Relaxed structures from a DFT study of W on La's site in La2O3 (P-3m1)

They can include metastable forms and reference structures, such as a clean host or a free molecule. Learned potentials proposed many of the starting structures, and made any amorphous part.

A periodic cell (La23O36W, charge -2, net moment 1 μB), relaxed in HSE06:
60
Lattice="7.8705 0 -6.1266 -3.9353 6.8161 -6.1266 3.9353 6.8161 6.1266" pbc="T T T"
O 1.916 5.754 -8.374
O 5.979 5.772 -8.379
La 3.953 4.568 -7.651
La 2.112 8.039 -7.738
La 5.821 7.976 -7.701
O 3.977 9.122 -6.9
O 5.656 3.628 -6.278
O 1.989 3.423 -6.148
O 3.975 6.458 -6.052
O -0.169 6.805 -6.03
O 6.27 10.406 -6.026
La 3.923 2.28 -4.664
La 5.845 5.593 -4.685
La -0.03 9.158 -4.699
La 6.008 12.439 -4.68
La -1.985 5.693 -4.648
La 1.951 5.665 -4.648
La 3.95 9.068 -4.624
La 7.892 9.082 -4.623
O 6.168 1.278 -4.315
W 7.79 2.228 -4.053
O 7.934 4.152 -4.114
O -2.29 8.181 -4.104
O -0.023 4.495 -3.978
O 5.898 7.929 -4.016
O 1.966 7.97 -4.04
O 3.965 11.334 -4.037
O 3.881 4.497 -3.936
O 7.936 11.334 -3.897
O 3.988 2.145 -2.281
O 5.98 5.684 -2.262
O -0.043 8.998 -2.258
O 1.915 5.72 -2.238
O 9.739 5.665 -2.232
O 7.872 9.021 -2.196
O 2.037 12.503 -2.241
O -0.009 2.251 -2.142
O 3.935 9.081 -2.109
La 3.939 4.506 -1.55
La 7.839 4.466 -1.572
La 1.94 7.938 -1.578
La 5.924 7.922 -1.564
La 3.953 11.381 -1.578
La 1.978 1.137 -1.505
La -0.001 4.52 -1.496
La 9.846 7.924 -1.476
La 0.003 11.344 -1.526
O 2.265 3.524 -0.208
O 0.029 13.276 -0.146
O 3.919 6.776 -0.015
O 7.866 6.874 0.018
O 1.942 10.216 -0.016
O 5.574 3.582 0.055
O 0.06 6.692 0.068
La 1.974 5.655 1.479
La 5.892 5.676 1.481
La 3.92 9.076 1.489
O 5.873 7.978 2.136
O 3.908 4.573 2.203
O 2.005 7.926 2.165

A periodic cell (La23O36W, charge -3, net moment 2 μB), relaxed in HSE06:
60
Lattice="7.8705 0 -6.1266 -3.9353 6.8161 -6.1266 3.9353 6.8161 6.1266" pbc="T T T"
O 1.873 5.723 -8.321
O 6.023 5.778 -8.335
La 3.96 4.586 -7.681
La 2.125 8.015 -7.745
La 5.83 7.984 -7.68
O 3.978 9.112 -6.873
O 5.635 3.626 -6.298
O 1.955 3.427 -6.119
O 3.972 6.439 -6.059
O -0.209 6.848 -6.018
O 6.286 10.406 -6.033
La 3.878 2.289 -4.673
La 5.865 5.564 -4.707
La 1.944 5.662 -4.656
La -0.001 9.16 -4.687
La -2.045 5.844 -4.581
La 3.976 9.092 -4.6
La 7.906 9.069 -4.636
La 6.066 12.502 -4.626
O 6.028 1.312 -4.323
O 7.934 4.097 -4.159
O 1.99 7.971 -4.052
W 7.77 2.09 -4.011
O -0.054 4.519 -3.983
O 5.912 7.912 -4.039
O -2.151 8.298 -4.027
O 3.978 11.355 -4.021
O 3.881 4.499 -3.947
O 7.973 11.287 -3.922
O 3.979 2.15 -2.276
O 1.907 5.712 -2.26
O 5.994 5.666 -2.304
O -0.028 2.26 -2.152
O 9.718 5.656 -2.232
O -0.002 8.995 -2.238
O 7.875 9.006 -2.202
O 2.039 12.513 -2.235
O 3.959 9.076 -2.113
La 7.835 4.449 -1.588
La 3.94 4.514 -1.563
La 1.965 7.934 -1.567
La 5.936 7.897 -1.573
La 3.922 11.364 -1.552
La 1.967 1.156 -1.499
La 0.01 4.507 -1.488
La 9.852 7.92 -1.464
La 0.012 11.338 -1.527
O 2.266 3.522 -0.242
O 0.008 13.308 -0.204
O 3.941 6.769 -0.053
O 1.952 10.139 -0.074
O 5.603 3.639 0.041
O 7.794 6.871 -0.023
O 0.092 6.679 0.067
La 1.945 5.611 1.491
La 5.902 5.681 1.482
La 3.898 9.101 1.492
O 3.91 4.578 2.203
O 2.011 7.9 2.176
O 5.846 7.983 2.154

A periodic cell (La23O36W, charge -2, net moment 3 μB), relaxed in HSE06:
60
Lattice="7.8705 0 -6.1266 -3.9353 6.8161 -6.1266 3.9353 6.8161 6.1266" pbc="T T T"
O 3.92 9.071 -8.559
O 1.983 5.683 -8.311
O 5.911 5.717 -8.332
La 3.945 4.541 -7.664
La 1.987 7.961 -7.743
La 5.92 8.012 -7.738
O 5.597 3.611 -6.249
O 3.972 6.92 -6.176
O 5.842 10.142 -6.233
O 2.105 10.174 -6.18
O 1.916 3.433 -6.093
O 0.061 6.687 -6.109
O 7.851 6.904 -6.13
La 3.919 2.326 -4.563
La -1.988 5.612 -4.638
La 1.884 5.676 -4.575
La 5.834 5.687 -4.639
La 7.889 9.026 -4.611
La 0.051 9.134 -4.607
La 3.945 9.082 -4.648
La 5.951 12.534 -4.631
W 8.777 2.8 -4.221
O -1.931 7.869 -4.162
O 7.796 4.619 -4.103
O 5.637 1.031 -3.954
O 7.867 11.299 -3.965
O 3.988 11.357 -3.974
O -0.013 4.512 -3.871
O 3.872 4.585 -3.884
O 2.002 7.919 -3.94
O 5.902 7.946 -3.945
O 5.887 5.658 -2.18
O 9.805 5.774 -2.185
O 0.097 9.045 -2.205
O 3.953 9.091 -2.185
O 7.86 9.052 -2.177
O 2.02 12.507 -2.161
O -0.006 2.276 -2.066
O 1.924 5.656 -2.075
O 3.881 2.297 -2.041
La 7.897 4.511 -1.603
La -0.047 11.36 -1.591
La 3.929 4.565 -1.47
La 5.909 7.931 -1.525
La 2.003 7.95 -1.495
La 3.97 11.362 -1.525
La 1.905 1.1 -1.375
La -0.066 4.54 -1.388
La 9.828 7.977 -1.413
O -0.028 13.284 -0.156
O 7.813 6.811 -0.055
O 3.977 6.859 -0.014
O 2.014 10.174 0.036
O 2.003 3.447 0.123
La 2.026 5.684 1.547
La 6.018 5.747 1.529
La 3.943 9.095 1.571
O 4.084 4.622 2.101
O 1.996 7.979 2.218
O 5.895 7.982 2.243

A periodic cell (La23O36W, charge +3), relaxed in DD-RSH-CAM:
60
Lattice="7.8705 0 -6.1266 -3.9353 6.8161 -6.1266 3.9353 6.8161 6.1266" pbc="T T T"
O 5.325 8.239 -9.988
O 5.926 5.683 -8.413
O 1.832 5.817 -8.296
La 3.813 4.674 -7.727
La 5.826 7.822 -7.547
La 1.894 8.083 -7.548
O 3.935 9.088 -7.173
O 2.151 3.429 -6.152
O 4.154 6.447 -6.077
O 7.83 6.466 -6.103
O -0.281 7.026 -6.104
O 6.114 10.596 -6.078
O 7.844 0.678 -6.007
O 6.504 3.092 -6.007
W 7.871 2.272 -4.872
La 3.962 2.239 -4.654
La -1.951 5.719 -4.656
La 2.102 5.567 -4.632
La 6.007 5.671 -4.603
La -0.059 9.001 -4.605
La 3.938 9.087 -4.647
La 7.901 9.26 -4.631
La 5.859 12.59 -4.604
O 0.011 4.583 -4.138
O 4.093 4.486 -3.977
O 2.002 7.896 -4.027
O 5.937 8.008 -4.027
O 3.869 11.36 -4.027
O 7.842 11.526 -3.977
O 6.441 1.493 -3.862
O 7.912 3.9 -3.862
O -0.001 2.272 -2.45
O 3.927 2.251 -2.286
O 9.825 5.697 -2.286
O 2.026 5.563 -2.213
O 6.09 5.728 -2.169
O -0.051 8.902 -2.17
O 7.944 9.197 -2.213
O 1.837 12.506 -2.214
O 3.936 9.089 -2.087
La -0.002 4.495 -1.651
La 9.882 7.973 -1.65
La 1.928 1.164 -1.65
La 4.109 4.585 -1.6
La 1.999 7.829 -1.588
La 5.995 8.039 -1.588
La -0.049 11.189 -1.601
La 3.812 11.395 -1.587
La 8.022 4.543 -1.42
O 5.477 3.403 0.048
O 3.865 6.649 -0.029
O 8.192 6.954 0.023
O 1.858 10.372 -0.025
O 1.393 3.046 0.119
La 3.935 9.087 1.375
La 5.738 5.621 1.494
La 1.927 5.673 1.471
O 1.928 7.939 1.988
O 5.933 7.923 1.989
O 3.807 4.435 2.148

A periodic cell (La23O36W, charge +2, net moment 1 μB), relaxed in DD-RSH-CAM:
60
Lattice="7.8705 0 -6.1266 -3.9353 6.8161 -6.1266 3.9353 6.8161 6.1266" pbc="T T T"
O 5.937 5.654 -8.371
O 1.849 5.789 -8.279
La 3.83 4.645 -7.702
La 5.823 7.837 -7.605
La 1.921 8.07 -7.583
O 3.947 9.103 -7.182
O 2.118 3.433 -6.178
O 4.124 6.454 -6.078
O 7.857 6.468 -6.081
O -0.244 6.986 -6.104
O 6.129 10.602 -6.082
O 7.841 0.682 -6.005
O 6.367 3.126 -6.029
W 7.87 2.274 -4.879
La 3.93 9.091 -4.657
La 4.024 2.244 -4.637
La 2.078 5.585 -4.63
La -1.947 5.748 -4.612
La 5.993 5.655 -4.63
La -0.103 9.019 -4.619
La 7.903 9.247 -4.639
La 5.88 12.611 -4.576
O 0.007 4.571 -4.119
O 4.069 4.491 -3.975
O 1.996 7.908 -4.029
O 5.929 8.006 -4.041
O 3.886 11.361 -4.011
O 7.856 11.515 -3.965
O 6.334 1.414 -3.851
O 7.916 3.9 -3.892
O -2.433 8.148 -3.857
O 0.007 2.258 -2.434
O 3.938 2.264 -2.261
O 9.822 5.698 -2.287
O 2.019 5.586 -2.212
O 6.081 5.722 -2.201
O -0.046 8.919 -2.171
O 7.927 9.173 -2.225
O 1.854 12.508 -2.197
O 3.938 9.081 -2.1
La 1.946 1.178 -1.625
La 0.012 4.466 -1.603
La 4.095 4.586 -1.588
La 1.995 7.848 -1.591
La 5.986 8.026 -1.592
La 9.878 7.986 -1.636
La -0.039 11.199 -1.591
La 3.826 11.389 -1.565
La 8.013 4.567 -1.408
O 1.86 10.327 -0.051
O 5.519 3.46 0.04
O 3.888 6.66 -0.026
O 8.155 6.904 0
O 1.539 3.075 0.096
La 3.952 9.082 1.388
La 5.765 5.629 1.506
La 1.933 5.66 1.47
O 1.939 7.942 1.996
O 5.953 7.932 2.003
O 3.827 4.449 2.161

A periodic cell (La23O36W, charge +1), relaxed in DD-RSH-CAM:
60
Lattice="7.8705 0 -6.1266 -3.9353 6.8161 -6.1266 3.9353 6.8161 6.1266" pbc="T T T"
O 4.01 9.135 -8.621
O 5.904 5.771 -8.433
O 1.955 5.735 -8.233
La 3.962 4.572 -7.654
La 1.927 8.001 -7.727
La 5.945 7.953 -7.595
O 5.692 3.726 -6.271
O 5.834 10.132 -6.267
O 4.099 6.939 -6.166
O 2.114 10.151 -6.166
O 1.943 3.435 -6.077
O 7.799 6.815 -6.108
O -0.03 6.858 -6.057
La -2.021 5.621 -4.688
La 3.909 2.353 -4.564
La 1.908 5.643 -4.577
La 5.878 5.704 -4.646
La 0.143 9.047 -4.628
La 3.986 9.068 -4.602
La 7.909 9.082 -4.564
La 5.939 12.58 -4.571
W 8.573 2.697 -4.253
O -2.088 8.06 -4.08
O 7.903 4.427 -4.012
O -0.032 4.538 -3.952
O 4.009 11.351 -3.967
O 5.627 1.085 -3.887
O 3.92 4.617 -3.901
O 2.023 7.899 -3.942
O 5.943 7.961 -3.917
O 7.85 11.334 -3.945
O 9.83 5.719 -2.257
O 0.047 9.001 -2.258
O 5.958 5.664 -2.192
O 2.012 12.466 -2.218
O 0.012 2.277 -2.149
O 1.935 5.61 -2.068
O 3.956 9.073 -2.143
O 7.91 9.063 -2.142
O 3.835 2.363 -2.008
La -0.014 11.336 -1.579
La 1.908 1.046 -1.499
La -0.142 4.552 -1.51
La 4.011 4.637 -1.534
La 1.995 7.928 -1.517
La 5.956 7.957 -1.523
La 3.969 11.338 -1.542
La 7.935 4.597 -1.432
La 9.887 7.952 -1.448
O 0.014 13.288 -0.183
O 7.895 6.717 -0.079
O 3.916 6.809 0.005
O 1.938 10.228 0.023
O 1.64 3.27 0.37
La 5.989 5.692 1.53
La 2.063 5.773 1.52
La 3.964 9.104 1.529
O 4.001 4.534 2.036
O 2.005 7.971 2.193
O 5.922 7.95 2.185

A periodic cell (La23O36W, net moment 1 μB), relaxed in DD-RSH-CAM:
60
Lattice="7.8705 0 -6.1266 -3.9353 6.8161 -6.1266 3.9353 6.8161 6.1266" pbc="T T T"
O 3.953 9.099 -8.575
O 5.913 5.774 -8.419
O 1.975 5.728 -8.245
La 1.959 8.007 -7.76
La 3.968 4.567 -7.663
La 5.918 7.984 -7.636
O 5.666 3.736 -6.255
O 5.835 10.131 -6.244
O 1.936 3.442 -6.078
O 7.814 6.831 -6.093
O 4.095 6.934 -6.149
O 2.108 10.163 -6.149
O -0.016 6.824 -6.031
La -2.002 5.625 -4.671
La 5.87 5.703 -4.65
La 3.911 2.363 -4.566
La 1.895 5.667 -4.575
La 0.137 9.097 -4.631
La 3.983 9.071 -4.598
La 7.91 9.056 -4.568
La 5.949 12.558 -4.588
W 8.647 2.735 -4.273
O 7.91 4.444 -4.051
O -2.057 8.055 -4.119
O 4.014 11.348 -3.951
O 5.599 1.051 -3.921
O -0.026 4.529 -3.926
O 3.904 4.621 -3.898
O 2.023 7.917 -3.935
O 5.938 7.957 -3.907
O 7.867 11.317 -3.948
O 5.95 5.645 -2.202
O 9.833 5.724 -2.238
O 0.058 9.015 -2.242
O 2.038 12.504 -2.18
O -0.008 2.272 -2.137
O 1.93 5.638 -2.083
O 3.958 9.075 -2.139
O 7.907 9.05 -2.139
O 3.86 2.356 -2.033
La 0.005 11.353 -1.577
La -0.105 4.538 -1.461
La 7.929 4.549 -1.477
La 3.981 4.621 -1.525
La 1.99 7.937 -1.512
La 5.949 7.934 -1.52
La 3.982 11.349 -1.531
La 1.911 1.106 -1.45
La 9.878 7.938 -1.441
O -0.007 13.274 -0.164
O 7.864 6.715 -0.082
O 3.943 6.803 -0.004
O 1.959 10.221 0.03
O 1.79 3.352 0.222
La 2.088 5.731 1.523
La 6.023 5.724 1.548
La 3.956 9.105 1.543
O 4.062 4.573 2.081
O 2.006 7.963 2.196
O 5.917 7.98 2.204

A periodic cell (La23O36W, charge -1, net moment 2 μB), relaxed in DD-RSH-CAM:
60
Lattice="7.8705 0 -6.1266 -3.9353 6.8161 -6.1266 3.9353 6.8161 6.1266" pbc="T T T"
O 3.957 9.102 -8.608
O 5.908 5.74 -8.373
O 1.975 5.713 -8.28
La 1.977 7.992 -7.762
La 3.95 4.552 -7.669
La 5.918 7.994 -7.684
O 5.612 3.671 -6.252
O 4.022 6.955 -6.189
O 5.832 10.136 -6.247
O 2.122 10.162 -6.185
O 1.919 3.445 -6.08
O 0.021 6.747 -6.069
O 7.821 6.865 -6.115
La 3.909 2.351 -4.561
La -1.999 5.622 -4.649
La 1.881 5.669 -4.568
La 5.856 5.689 -4.644
La 7.895 9.039 -4.585
La 0.078 9.1 -4.594
La 3.958 9.075 -4.627
La 5.944 12.548 -4.607
W 8.737 2.778 -4.26
O 7.835 4.542 -4.092
O -2.002 7.935 -4.148
O 7.86 11.306 -3.958
O 3.999 11.352 -3.963
O 5.603 1.041 -3.935
O -0.021 4.519 -3.889
O 3.886 4.608 -3.889
O 2.008 7.911 -3.93
O 5.914 7.948 -3.929
O 5.918 5.65 -2.197
O 9.826 5.759 -2.207
O 0.082 9.021 -2.212
O 7.879 9.046 -2.159
O 3.952 9.081 -2.163
O 2.028 12.507 -2.172
O -0.009 2.27 -2.104
O 1.922 5.631 -2.066
O 3.862 2.336 -2.027
La -0.017 11.354 -1.589
La 7.918 4.538 -1.544
La 3.964 4.603 -1.504
La 2 7.935 -1.499
La 5.923 7.931 -1.529
La 3.975 11.356 -1.532
La 1.907 1.097 -1.42
La -0.099 4.534 -1.428
La 9.853 7.963 -1.423
O -0.018 13.259 -0.161
O 7.832 6.755 -0.075
O 3.963 6.825 -0.016
O 1.988 10.187 0.028
O 1.871 3.383 0.204
La 6.019 5.734 1.541
La 2.051 5.702 1.556
La 3.943 9.101 1.561
O 4.076 4.589 2.084
O 1.996 7.971 2.211
O 5.905 7.982 2.225

A periodic cell (La23O36W, charge -2, net moment 1 μB), relaxed in DD-RSH-CAM:
60
Lattice="7.8705 0 -6.1266 -3.9353 6.8161 -6.1266 3.9353 6.8161 6.1266" pbc="T T T"
O 1.908 5.763 -8.372
O 5.987 5.776 -8.382
La 3.954 4.569 -7.653
La 5.821 7.966 -7.701
La 2.119 8.052 -7.748
O 3.988 9.134 -6.898
O 5.652 3.647 -6.276
O 1.986 3.428 -6.151
O 3.982 6.455 -6.052
O -0.198 6.808 -6.022
O 6.294 10.409 -6.022
La 3.924 2.279 -4.661
La 5.845 5.595 -4.685
La -0.033 9.159 -4.7
La 6.016 12.438 -4.673
La -1.982 5.692 -4.646
La 1.954 5.662 -4.644
La 3.95 9.066 -4.622
La 7.895 9.09 -4.615
O 6.156 1.271 -4.329
W 7.785 2.228 -4.066
O 7.939 4.149 -4.09
O -2.297 8.187 -4.081
O -0.021 4.49 -3.972
O 5.898 7.936 -4.016
O 1.967 7.97 -4.044
O 3.967 11.33 -4.04
O 3.88 4.497 -3.939
O 7.938 11.334 -3.888
O 3.987 2.139 -2.286
O 5.982 5.693 -2.266
O -0.048 8.984 -2.261
O 1.908 5.72 -2.246
O 9.735 5.668 -2.23
O 7.88 9.015 -2.195
O 2.043 12.505 -2.249
O -0.011 2.248 -2.144
O 3.932 9.081 -2.103
La 3.938 4.506 -1.558
La 7.833 4.481 -1.568
La 1.94 7.933 -1.585
La 5.928 7.926 -1.57
La 3.952 11.382 -1.588
La 1.979 1.137 -1.513
La -0.004 4.517 -1.502
La 9.849 7.921 -1.478
La 0.008 11.343 -1.53
O 2.278 3.527 -0.21
O 0.037 13.259 -0.143
O 3.916 6.777 -0.014
O 7.856 6.87 0.006
O 1.94 10.21 -0.016
O 5.564 3.591 0.052
O 0.06 6.674 0.068
La 1.975 5.655 1.484
La 5.887 5.673 1.484
La 3.919 9.074 1.497
O 5.873 7.979 2.139
O 3.907 4.569 2.204
O 2.007 7.924 2.176

A periodic cell (La23O36W, charge -3, net moment 2 μB), relaxed in DD-RSH-CAM:
60
Lattice="7.8705 0 -6.1266 -3.9353 6.8161 -6.1266 3.9353 6.8161 6.1266" pbc="T T T"
O 1.87 5.721 -8.319
O 6.029 5.788 -8.335
La 3.968 4.596 -7.677
La 2.128 8.01 -7.744
La 5.83 7.982 -7.678
O 3.982 9.12 -6.883
O 5.633 3.641 -6.301
O 1.952 3.427 -6.116
O 3.975 6.433 -6.057
O -0.238 6.851 -6.006
O 6.305 10.404 -6.029
La 3.882 2.286 -4.667
La 5.857 5.56 -4.71
La 1.946 5.662 -4.653
La -0.007 9.161 -4.686
La -2.048 5.857 -4.571
La 3.979 9.091 -4.613
La 7.91 9.075 -4.626
La 6.08 12.5 -4.621
O 6.022 1.304 -4.341
O 7.936 4.095 -4.131
O 1.993 7.977 -4.061
W 7.765 2.096 -4.032
O -0.054 4.516 -3.981
O 5.911 7.916 -4.045
O -2.153 8.311 -4.003
O 3.977 11.348 -4.026
O 3.877 4.497 -3.945
O 7.981 11.286 -3.914
O 3.984 2.147 -2.278
O 1.91 5.714 -2.269
O 5.991 5.67 -2.312
O 9.712 5.651 -2.227
O -0.003 8.988 -2.241
O 7.877 9.011 -2.201
O 2.041 12.508 -2.238
O -0.028 2.258 -2.148
O 3.96 9.075 -2.122
La 3.938 4.51 -1.562
La 7.822 4.463 -1.578
La 1.966 7.933 -1.577
La 5.941 7.897 -1.583
La 3.923 11.361 -1.562
La 1.978 1.151 -1.51
La 0.01 4.518 -1.505
La 9.846 7.918 -1.472
La 0.014 11.335 -1.519
O 2.271 3.531 -0.24
O 0.014 13.293 -0.201
O 3.942 6.771 -0.059
O 1.956 10.113 -0.08
O 5.596 3.655 0.042
O 7.774 6.871 -0.035
O 0.096 6.659 0.075
La 1.946 5.61 1.498
La 5.896 5.681 1.487
La 3.897 9.098 1.501
O 3.908 4.575 2.212
O 2.012 7.897 2.185
O 5.846 7.985 2.158

A periodic cell (La23O36W, charge -2, net moment 3 μB), relaxed in DD-RSH-CAM:
60
Lattice="7.8705 0 -6.1266 -3.9353 6.8161 -6.1266 3.9353 6.8161 6.1266" pbc="T T T"
O 3.914 9.071 -8.548
O 1.985 5.682 -8.311
O 5.917 5.714 -8.333
La 1.977 7.961 -7.751
La 3.949 4.537 -7.672
La 5.918 8.014 -7.745
O 5.589 3.618 -6.241
O 3.969 6.921 -6.176
O 5.844 10.142 -6.239
O 2.101 10.173 -6.18
O 1.911 3.432 -6.091
O 0.061 6.678 -6.111
O 7.854 6.899 -6.132
La 3.913 2.324 -4.555
La -1.981 5.612 -4.628
La 1.888 5.676 -4.572
La 5.83 5.686 -4.634
La 7.889 9.029 -4.607
La 0.05 9.136 -4.597
La 3.945 9.08 -4.646
La 5.949 12.534 -4.621
W 8.777 2.8 -4.218
O 7.797 4.628 -4.091
O -1.918 7.87 -4.149
O 7.871 11.302 -3.966
O 3.988 11.358 -3.98
O 5.625 1.025 -3.944
O -0.008 4.514 -3.864
O 3.875 4.583 -3.883
O 2.001 7.918 -3.942
O 5.904 7.943 -3.948
O 5.885 5.656 -2.185
O 9.808 5.781 -2.181
O 0.1 9.044 -2.202
O 7.863 9.044 -2.181
O 3.951 9.088 -2.193
O 2.025 12.516 -2.163
O -0.005 2.274 -2.074
O 1.918 5.65 -2.079
O 3.875 2.308 -2.041
La 7.899 4.513 -1.608
La -0.041 11.364 -1.603
La 3.929 4.572 -1.481
La 2.003 7.946 -1.504
La 5.904 7.93 -1.532
La 3.974 11.359 -1.535
La 1.905 1.108 -1.384
La -0.068 4.529 -1.397
La 9.836 7.981 -1.416
O -0.016 13.264 -0.152
O 7.807 6.819 -0.058
O 3.973 6.858 -0.017
O 2.02 10.17 0.035
O 2.008 3.455 0.134
La 6.016 5.75 1.534
La 2.022 5.684 1.557
La 3.939 9.098 1.57
O 4.082 4.625 2.099
O 1.992 7.981 2.225
O 5.893 7.985 2.247

A periodic cell (La23O36W, charge -3), relaxed in HSE06:
60
Lattice="7.8705 0 -6.1266 -3.9353 6.8161 -6.1266 3.9353 6.8161 6.1266" pbc="T T T"
O 1.907 5.726 -8.385
O 5.99 5.756 -8.366
La 2.102 8.012 -7.761
La 5.778 8.025 -7.761
La 3.949 4.561 -7.667
O 3.936 9.081 -6.862
O 5.612 3.591 -6.288
O 1.968 3.425 -6.148
O -0.169 6.746 -6.05
O 3.936 6.409 -6.047
O 6.257 10.406 -6.046
La 5.84 5.59 -4.687
La 1.96 5.652 -4.651
La -0.034 9.172 -4.69
La 6.008 12.469 -4.685
La 3.957 2.263 -4.635
La -1.98 5.692 -4.636
La 3.939 9.075 -4.61
La 7.892 9.08 -4.649
O 6.199 1.296 -4.224
O 7.873 4.191 -4.211
O -2.264 8.119 -4.211
W 7.869 2.261 -4.013
O -0.019 4.487 -3.958
O 5.895 7.924 -4.04
O 1.962 7.96 -4.044
O 3.96 11.346 -4.043
O 3.89 4.494 -3.923
O 7.928 11.331 -3.92
O 5.983 5.697 -2.263
O -0.018 8.994 -2.265
O 3.966 2.148 -2.239
O 1.917 5.712 -2.239
O 9.726 5.701 -2.237
O 7.863 9.016 -2.234
O 2.032 12.509 -2.236
O 0 2.262 -2.119
O 3.938 9.077 -2.103
La 7.862 4.386 -1.635
La 1.936 7.93 -1.569
La 5.934 7.92 -1.567
La 3.943 11.381 -1.57
La 1.967 1.129 -1.476
La 0.001 4.53 -1.476
La 3.952 4.513 -1.542
La 9.84 7.942 -1.474
La -0.024 11.345 -1.543
O 2.277 3.557 -0.167
O -0.008 13.267 -0.157
O 3.952 6.792 -0.017
O 1.946 10.195 -0.023
O 5.559 3.602 0.076
O 0.144 6.695 0.074
O 7.893 6.984 0.063
La 1.961 5.653 1.491
La 5.894 5.684 1.479
La 3.934 9.077 1.498
O 3.925 4.591 2.203
O 2.018 7.947 2.176
O 5.873 7.981 2.17

A periodic cell (La23O36W, charge -3), relaxed in DD-RSH-CAM:
60
Lattice="7.8705 0 -6.1266 -3.9353 6.8161 -6.1266 3.9353 6.8161 6.1266" pbc="T T T"
O 1.909 5.722 -8.387
O 5.986 5.759 -8.369
La 2.11 8.011 -7.77
La 5.775 8.032 -7.769
La 3.952 4.563 -7.666
O 3.936 9.081 -6.864
O 5.61 3.594 -6.297
O 1.968 3.424 -6.146
O 3.937 6.404 -6.043
O -0.171 6.748 -6.043
O 6.263 10.409 -6.042
La 5.836 5.585 -4.681
La -0.036 9.178 -4.684
La 6.014 12.467 -4.679
La 3.962 2.262 -4.629
La -1.982 5.697 -4.63
La 1.959 5.654 -4.642
La 3.94 9.074 -4.621
La 7.89 9.078 -4.64
O 6.205 1.297 -4.222
O 7.871 4.184 -4.207
O -2.27 8.124 -4.207
W 7.868 2.262 -4.004
O -0.021 4.488 -3.96
O 5.89 7.926 -4.04
O 1.966 7.965 -4.045
O 3.962 11.34 -4.044
O 3.887 4.491 -3.919
O 7.932 11.33 -3.915
O 5.978 5.698 -2.264
O -0.015 8.998 -2.266
O 3.971 2.15 -2.242
O 1.92 5.717 -2.239
O 9.726 5.696 -2.238
O 7.857 9.017 -2.233
O 2.034 12.503 -2.237
O -0.001 2.262 -2.12
O 3.938 9.077 -2.111
La 7.856 4.381 -1.642
La 1.941 7.935 -1.577
La 5.928 7.922 -1.575
La 3.945 11.374 -1.578
La 1.968 1.126 -1.486
La 0.002 4.533 -1.485
La 3.951 4.509 -1.541
La 9.837 7.942 -1.483
La -0.027 11.346 -1.541
O 2.28 3.557 -0.177
O -0.007 13.263 -0.165
O 3.949 6.792 -0.014
O 1.947 10.196 -0.02
O 5.553 3.605 0.079
O 0.145 6.694 0.08
O 7.892 6.984 0.069
La 1.958 5.649 1.497
La 5.896 5.683 1.487
La 3.934 9.077 1.506
O 3.923 4.594 2.208
O 2.018 7.945 2.174
O 5.875 7.982 2.167

A periodic cell (La23O36W, charge +2, atomic moments summing to 0.9 μB), relaxed in r2SCAN:
60
Lattice="7.8705 0 -6.1266 -3.9353 6.8161 -6.1266 3.9353 6.8161 6.1266" pbc="T T T"
O 5.908 5.693 -8.389
O 1.859 5.805 -8.32
La 3.837 4.647 -7.702
La 5.836 7.865 -7.56
La 1.887 8.049 -7.521
O 3.917 9.092 -7.203
O 2.116 3.443 -6.156
O 4.067 6.483 -6.081
O 7.842 6.549 -6.114
O -0.202 6.998 -6.135
O 6.108 10.538 -6.072
O 7.886 0.512 -6.029
O 6.372 3.215 -6.034
W 7.865 2.271 -4.884
La 3.989 2.251 -4.67
La -1.991 5.777 -4.654
La 3.934 9.081 -4.653
La 2.069 5.599 -4.635
La 6.012 5.621 -4.618
La -0.101 9.017 -4.583
La 7.893 9.214 -4.646
La 5.887 12.591 -4.63
O -0.014 4.6 -4.13
O 4.066 4.498 -3.967
O 1.974 7.918 -4.009
O 5.926 7.981 -4.025
O 3.89 11.362 -4.036
O 7.851 11.495 -3.978
O 6.419 1.479 -3.897
O 7.929 4.044 -3.86
O -2.422 8.197 -3.853
O 0.007 2.285 -2.436
O 3.933 2.249 -2.283
O 2.007 5.581 -2.196
O 6.061 5.715 -2.165
O 9.839 5.721 -2.244
O 7.929 9.169 -2.212
O 1.874 12.509 -2.224
O -0.037 8.95 -2.148
O 3.941 9.095 -2.093
La 1.924 1.159 -1.636
La -0.027 4.507 -1.625
La 4.077 4.584 -1.576
La 5.976 8.015 -1.566
La 9.899 7.997 -1.601
La -0.03 11.242 -1.563
La 3.842 11.398 -1.567
La 7.998 4.538 -1.455
La 1.989 7.854 -1.545
O 3.902 6.683 -0.053
O 1.879 10.337 -0.05
O 8.149 6.956 0.033
O 1.423 3.068 0.115
O 5.498 3.418 0.055
La 3.934 9.104 1.365
La 5.769 5.633 1.471
La 1.893 5.65 1.497
O 1.942 7.934 2
O 5.936 7.939 1.989
O 3.815 4.462 2.157
